Relaxed structures: Sc2TiN3

In Sc2TiN3, one N atom in 15 (next to 5 Sc and 1 Ti) was replaced by B or P. All runs used one cell of 30 atoms, in which the atoms and the lattice relaxed.

Sc2TiN3 (I4/mmm), relaxed in SCAN+rVV10 (VASP):
{"group": "I4/mmm", "cell": {"a": 3.117, "c": 13.156}, "sites": [["N", "2b", 0, 0, 0.5], ["N", "4e", 0, 0, 0.1615], ["Sc", "4e", 0, 0, 0.3348], ["Ti", "2a", 0, 0, 0]]}

Sc2TiN3 (I4/mmm), relaxed in HSE06 (our DFT code):
{"group": "I4/mmm", "cell": {"a": 3.106, "c": 13.117}, "sites": [["N", "2b", 0, 0, 0.5], ["N", "4e", 0, 0, 0.1609], ["Sc", "4e", 0, 0, 0.3354], ["Ti", "2a", 0, 0, 0]]}

Sc2TiN3 (I4/mmm), relaxed in HISS (our DFT code):
{"group": "I4/mmm", "cell": {"a": 3.099, "c": 13.093}, "sites": [["N", "2b", 0, 0, 0.5], ["N", "4e", 0, 0, 0.1608], ["Sc", "4e", 0, 0, 0.3355], ["Ti", "2a", 0, 0, 0]]}

B substituting for N (next to 5 Sc and 1 Ti) in Sc2TiN3 (I4/mmm), 1 in 15, relaxed in r2SCAN (our DFT code):
{"group": "I4", "cell": {"a": 7.021, "c": 13.221}, "sites": [["B", "2a", 0, 0, 0.7591], ["N", "2a", 0, 0, 0.1006], ["N", "2a", 0, 0, 0.4349], ["N", "8c", 0.0984, 0.2984, 0.2601], ["N", "8c", 0.1007, 0.3052, 0.599], ["N", "8c", 0.1008, 0.3023, 0.9413], ["Sc", "2a", 0, 0, 0.2648], ["Sc", "2a", 0, 0, 0.9381], ["Sc", "8c", 0.1007, 0.2989, 0.4357], ["Sc", "8c", 0.1021, 0.3054, 0.7643], ["Ti", "2a", 0, 0, 0.6023], ["Ti", "8c", 0.0959, 0.3015, 0.0996]]}

B substituting for N (next to 5 Sc and 1 Ti) in Sc2TiN3 (I4/mmm), 1 in 15, relaxed in PBEsol (our DFT code):
{"group": "I4", "cell": {"a": 6.965, "c": 13.125}, "sites": [["B", "2a", 0, 0, 0.7597], ["N", "2a", 0, 0, 0.1007], ["N", "2a", 0, 0, 0.4353], ["N", "8c", 0.0988, 0.2987, 0.2604], ["N", "8c", 0.1009, 0.3021, 0.9409], ["N", "8c", 0.1009, 0.3043, 0.5991], ["Sc", "2a", 0, 0, 0.265], ["Sc", "2a", 0, 0, 0.9386], ["Sc", "8c", 0.1009, 0.2993, 0.4355], ["Sc", "8c", 0.1024, 0.3062, 0.7646], ["Ti", "2a", 0, 0, 0.6004], ["Ti", "8c", 0.0974, 0.3016, 0.0996]]}

B substituting for N (next to 5 Sc and 1 Ti) in Sc2TiN3 (I4/mmm), 1 in 15, relaxed in SCAN+rVV10 (VASP):
{"group": "I4", "cell": {"a": 7.017, "c": 13.209}, "sites": [["B", "2a", 0, 0, 0.5592], ["N", "2a", 0, 0, 0.2352], ["N", "2a", 0, 0, 0.9007], ["N", "8c", 0.0985, 0.2984, 0.0605], ["N", "8c", 0.1009, 0.3023, 0.7411], ["N", "8c", 0.1013, 0.3049, 0.399], ["Sc", "2a", 0, 0, 0.0655], ["Sc", "2a", 0, 0, 0.7376], ["Sc", "8c", 0.1011, 0.299, 0.2354], ["Sc", "8c", 0.102, 0.3053, 0.5643], ["Ti", "2a", 0, 0, 0.4017], ["Ti", "8c", 0.0973, 0.3009, 0.8997]]}

B substituting for N (next to 5 Sc and 1 Ti) in Sc2TiN3 (I4/mmm), 1 in 15, relaxed in HSE06 (our DFT code):
{"group": "I4", "cell": {"a": 7.0, "c": 13.173}, "sites": [["B", "2a", 0, 0, 0.7584], ["N", "2a", 0, 0, 0.1005], ["N", "2a", 0, 0, 0.435], ["N", "8c", 0.098, 0.2983, 0.2595], ["N", "8c", 0.1006, 0.3059, 0.599], ["N", "8c", 0.1007, 0.3023, 0.942], ["Sc", "2a", 0, 0, 0.2649], ["Sc", "2a", 0, 0, 0.9378], ["Sc", "8c", 0.1006, 0.2987, 0.4361], ["Sc", "8c", 0.1019, 0.3049, 0.7639], ["Ti", "2a", 0, 0, 0.603], ["Ti", "8c", 0.0947, 0.3008, 0.0996]]}

B substituting for N (next to 5 Sc and 1 Ti) in Sc2TiN3 (I4/mmm), 1 in 15, relaxed in HISS (our DFT code):
{"group": "I4", "cell": {"a": 6.987, "c": 13.145}, "sites": [["B", "2a", 0, 0, 0.7578], ["N", "2a", 0, 0, 0.1005], ["N", "2a", 0, 0, 0.4348], ["N", "8c", 0.0977, 0.2981, 0.2593], ["N", "8c", 0.1006, 0.3023, 0.9423], ["N", "8c", 0.1006, 0.3063, 0.5989], ["Sc", "2a", 0, 0, 0.2651], ["Sc", "2a", 0, 0, 0.9373], ["Sc", "8c", 0.1005, 0.2986, 0.4362], ["Sc", "8c", 0.1017, 0.3045, 0.7637], ["Ti", "2a", 0, 0, 0.6042], ["Ti", "8c", 0.0938, 0.3, 0.0997]]}

P substituting for N (next to 5 Sc and 1 Ti) in Sc2TiN3 (I4/mmm), 1 in 15, relaxed in r2SCAN (our DFT code):
{"group": "I4", "cell": {"a": 7.075, "c": 13.339}, "sites": [["N", "2a", 0, 0, 0.2364], ["N", "2a", 0, 0, 0.9026], ["N", "8c", 0.1011, 0.3038, 0.3983], ["N", "8c", 0.1017, 0.3033, 0.7417], ["N", "8c", 0.1024, 0.2971, 0.061], ["P", "2a", 0, 0, 0.5647], ["Sc", "2a", 0, 0, 0.0636], ["Sc", "2a", 0, 0, 0.7465], ["Sc", "8c", 0.1028, 0.3013, 0.2356], ["Sc", "8c", 0.1081, 0.3183, 0.564], ["Ti", "2a", 0, 0, 0.3899], ["Ti", "8c", 0.1049, 0.305, 0.8985]]}

P substituting for N (next to 5 Sc and 1 Ti) in Sc2TiN3 (I4/mmm), 1 in 15, relaxed in PBEsol (our DFT code):
{"group": "I4", "cell": {"a": 7.019, "c": 13.238}, "sites": [["N", "2a", 0, 0, 0.1028], ["N", "2a", 0, 0, 0.4361], ["N", "8c", 0.101, 0.3034, 0.5984], ["N", "8c", 0.1014, 0.3031, 0.9413], ["N", "8c", 0.1029, 0.2972, 0.2609], ["P", "2a", 0, 0, 0.7646], ["Sc", "2a", 0, 0, 0.2643], ["Sc", "2a", 0, 0, 0.9461], ["Sc", "8c", 0.1027, 0.3012, 0.4355], ["Sc", "8c", 0.1077, 0.3185, 0.7643], ["Ti", "2a", 0, 0, 0.5898], ["Ti", "8c", 0.1035, 0.3038, 0.0987]]}

P substituting for N (next to 5 Sc and 1 Ti) in Sc2TiN3 (I4/mmm), 1 in 15, relaxed in SCAN+rVV10 (VASP):
{"group": "I4", "cell": {"a": 7.072, "c": 13.332}, "sites": [["N", "2a", 0, 0, 0.1027], ["N", "2a", 0, 0, 0.4362], ["N", "8c", 0.1012, 0.3038, 0.5984], ["N", "8c", 0.1015, 0.3033, 0.9413], ["N", "8c", 0.1025, 0.2971, 0.2612], ["P", "2a", 0, 0, 0.7645], ["Sc", "2a", 0, 0, 0.2643], ["Sc", "2a", 0, 0, 0.9459], ["Sc", "8c", 0.1025, 0.3011, 0.4356], ["Sc", "8c", 0.1078, 0.3181, 0.7641], ["Ti", "2a", 0, 0, 0.5901], ["Ti", "8c", 0.1031, 0.3042, 0.0984]]}

P substituting for N (next to 5 Sc and 1 Ti) in Sc2TiN3 (I4/mmm), 1 in 15, relaxed in HSE06 (our DFT code):
{"group": "I4", "cell": {"a": 7.052, "c": 13.284}, "sites": [["N", "2a", 0, 0, 0.1027], ["N", "2a", 0, 0, 0.4366], ["N", "8c", 0.1013, 0.3042, 0.5983], ["N", "8c", 0.1023, 0.3035, 0.9423], ["N", "8c", 0.1028, 0.2973, 0.2604], ["P", "2a", 0, 0, 0.7652], ["Sc", "2a", 0, 0, 0.2623], ["Sc", "2a", 0, 0, 0.9476], ["Sc", "8c", 0.1029, 0.3013, 0.4356], ["Sc", "8c", 0.1082, 0.3184, 0.7639], ["Ti", "2a", 0, 0, 0.5895], ["Ti", "8c", 0.11, 0.3081, 0.0985]]}

P substituting for N (next to 5 Sc and 1 Ti) in Sc2TiN3 (I4/mmm), 1 in 15, relaxed in HISS (our DFT code):
{"group": "I4", "cell": {"a": 7.041, "c": 13.26}, "sites": [["N", "2a", 0, 0, 0.1027], ["N", "2a", 0, 0, 0.4364], ["N", "8c", 0.1015, 0.3054, 0.5984], ["N", "8c", 0.103, 0.3037, 0.9425], ["N", "8c", 0.103, 0.2974, 0.2604], ["P", "2a", 0, 0, 0.7654], ["Sc", "2a", 0, 0, 0.2614], ["Sc", "2a", 0, 0, 0.9484], ["Sc", "8c", 0.1029, 0.3015, 0.4354], ["Sc", "8c", 0.1082, 0.3185, 0.764], ["Ti", "2a", 0, 0, 0.5891], ["Ti", "8c", 0.1153, 0.3099, 0.0985]]}
